La6BiSe5 (C2/m)

The starting structure is a calculated one from the Alexandria database (agm006123224).

We optimised the atoms and lattice with plane-wave r2SCAN in our DFT code, keeping the symmetry. We then ran the hybrid HSE06 (our DFT code) on the result. For comparison we relaxed it with PBEsol (our DFT code) and the machine-learned potential PET-OMAD-S.

Computing times, on virtual CPUs of a shared AMD EPYC server
Method | k-points | One run
r2SCAN (our DFT code) | 5×5×5 | 98 s on 2 CPUs
r2SCAN (VASP) | 5×5×5 | not given
PBEsol (our DFT code) | 5×5×5 | 1.9 min on 1 CPU
HSE06 (our DFT code) | 5×5×5 | 4.5 min on 8 CPUs
HSE12s (our DFT code) | 5×5×5 | 3 min on 8 CPUs
PET-OMAD-S | n/a | under 1 s on 1 CPU
One run is the wall time to compute the 12-atom cell from scratch, at fixed geometry with those k-points, plus any analysis of its bands, orbitals and charges, which differs between methods.

HSE06 tends to make a metal's bands too wide and its moments too large, so a GGA is often nearer to measurement. The density of states is a broadened average over interpolated bands, and can be 20% or more from the value at the Fermi level itself.

Property | Method and value
Formation energy (eV/atom) | r2SCAN gives −2.083, PBEsol gives −1.848, PET-OMAD-S gives −1.722
Volume per atom (Å³) | r2SCAN gives 29.86, PBEsol gives 28.57, PET-OMAD-S gives 28.63
Bulk modulus (GPa) | PBEsol gives 72, PET-OMAD-S gives 67
Density of states within 0.4 eV of E_F (states/eV per atom) | r2SCAN gives 0.56, HSE06 gives 0.44, PBEsol gives 0.57
Shear modulus (GPa) | PBEsol gives 35, PET-OMAD-S gives 23
Debye temperature from elasticity (K) | PBEsol gives 244, PET-OMAD-S gives 200
Highest phonon at Γ (cm⁻¹) | PBEsol gives 192, PET-OMAD-S gives 192

It has no band gap in r2SCAN. It has none in HSE06 or HSE12s either.

At 0 K, PBEsol finds no imaginary vibration at the zone centre.

Monoclinic, C2/m (No. 12), with a = 7.596 Å, b = 13.169 Å, c = 7.604 Å, β = 109.6°
Se 2d (0, 1/2, 1/2), 4g (0, 0.3325, 0), 4h (0, 0.1614, 1/2)
La 4i (0.741, 0, 0.258), 8j (0.259, 0.1724, 0.261)
Bi 2a (0, 0, 0)